Relaxed structures: NbIr2Al

In NbIr2Al, every Ir atom was replaced by Co or Cu. Each began in the structure of NbIr2Al, and the atoms and the lattice relaxed within its symmetry.

NbIr2Al (Fm-3m), unstable to distortion according to a learned potential, relaxed in LDA (Quantum ESPRESSO):
{"group": "Fm-3m", "cell": {"a": 6.181}, "sites": [["Al", "4b", 0, 0, 0.5], ["Ir", "8c", 0.25, 0.25, 0.25], ["Nb", "4a", 0, 0, 0]]}

NbIr2Al (Fm-3m), unstable to distortion according to a learned potential, relaxed in SOGGA (VASP):
{"group": "Fm-3m", "cell": {"a": 6.204}, "sites": [["Al", "4b", 0, 0, 0.5], ["Ir", "8c", 0.25, 0.25, 0.25], ["Nb", "4a", 0, 0, 0]]}

NbIr2Al (Fm-3m), unstable to distortion according to a learned potential, relaxed in HSE06 (VASP):
{"group": "Fm-3m", "cell": {"a": 6.232}, "sites": [["Al", "4b", 0, 0, 0.5], ["Ir", "8c", 0.25, 0.25, 0.25], ["Nb", "4a", 0, 0, 0]]}

NbIr2Al (Fm-3m), unstable to distortion according to a learned potential, relaxed in vdW-DF-C09 (SIESTA):
{"group": "Fm-3m", "cell": {"a": 6.24}, "sites": [["Al", "4b", 0, 0, 0.5], ["Ir", "8c", 0.25, 0.25, 0.25], ["Nb", "4a", 0, 0, 0]]}

NbCo2Al (Fm-3m), spin-polarized, relaxed in r2SCAN (VASP):
{"group": "Fm-3m", "cell": {"a": 5.932}, "sites": [["Al", "4b", 0, 0, 0.5], ["Co", "8c", 0.25, 0.25, 0.25], ["Nb", "4a", 0, 0, 0]]}

NbCo2Al (Fm-3m), spin-polarized, relaxed in SOGGA (VASP):
{"group": "Fm-3m", "cell": {"a": 5.88}, "sites": [["Al", "4b", 0, 0, 0.5], ["Co", "8c", 0.25, 0.25, 0.25], ["Nb", "4a", 0, 0, 0]]}

NbCo2Al (Fm-3m), spin-polarized, relaxed in HSE06 (VASP):
{"group": "Fm-3m", "cell": {"a": 5.954}, "sites": [["Al", "4b", 0, 0, 0.5], ["Co", "8c", 0.25, 0.25, 0.25], ["Nb", "4a", 0, 0, 0]]}

NbCu2Al (Fm-3m), relaxed in r2SCAN (VASP):
{"group": "Fm-3m", "cell": {"a": 6.065}, "sites": [["Al", "4b", 0, 0, 0.5], ["Cu", "8c", 0.25, 0.25, 0.25], ["Nb", "4a", 0, 0, 0]]}

NbCu2Al (Fm-3m), relaxed in LDA (Quantum ESPRESSO):
{"group": "Fm-3m", "cell": {"a": 5.981}, "sites": [["Al", "4b", 0, 0, 0.5], ["Cu", "8c", 0.25, 0.25, 0.25], ["Nb", "4a", 0, 0, 0]]}

NbCu2Al (Fm-3m), relaxed in SOGGA (VASP):
{"group": "Fm-3m", "cell": {"a": 6.027}, "sites": [["Al", "4b", 0, 0, 0.5], ["Cu", "8c", 0.25, 0.25, 0.25], ["Nb", "4a", 0, 0, 0]]}

NbCu2Al (Fm-3m), relaxed in HSE06 (VASP):
{"group": "Fm-3m", "cell": {"a": 6.078}, "sites": [["Al", "4b", 0, 0, 0.5], ["Cu", "8c", 0.25, 0.25, 0.25], ["Nb", "4a", 0, 0, 0]]}

NbCu2Al (Fm-3m), relaxed in vdW-DF-C09 (SIESTA):
{"group": "Fm-3m", "cell": {"a": 6.049}, "sites": [["Al", "4b", 0, 0, 0.5], ["Cu", "8c", 0.25, 0.25, 0.25], ["Nb", "4a", 0, 0, 0]]}

NbCo2Al (Fm-3m), held on the lattice of NbIr2Al, spin-polarized, relaxed in r2SCAN (VASP):
{"group": "Fm-3m", "cell": {"a": 6.25}, "sites": [["Al", "4b", 0, 0, 0.5], ["Co", "8c", 0.25, 0.25, 0.25], ["Nb", "4a", 0, 0, 0]]}

NbCo2Al (Fm-3m), held on the lattice of NbIr2Al, spin-polarized, relaxed in PBEsol (VASP):
{"group": "Fm-3m", "cell": {"a": 6.221}, "sites": [["Al", "4b", 0, 0, 0.5], ["Co", "8c", 0.25, 0.25, 0.25], ["Nb", "4a", 0, 0, 0]]}

NbCo2Al (Fm-3m), held on the lattice of NbIr2Al, spin-polarized, relaxed in SOGGA (VASP):
{"group": "Fm-3m", "cell": {"a": 6.204}, "sites": [["Al", "4b", 0, 0, 0.5], ["Co", "8c", 0.25, 0.25, 0.25], ["Nb", "4a", 0, 0, 0]]}

NbCo2Al (Fm-3m), held on the lattice of NbIr2Al, spin-polarized, relaxed in HSE06 (VASP):
{"group": "Fm-3m", "cell": {"a": 6.232}, "sites": [["Al", "4b", 0, 0, 0.5], ["Co", "8c", 0.25, 0.25, 0.25], ["Nb", "4a", 0, 0, 0]]}
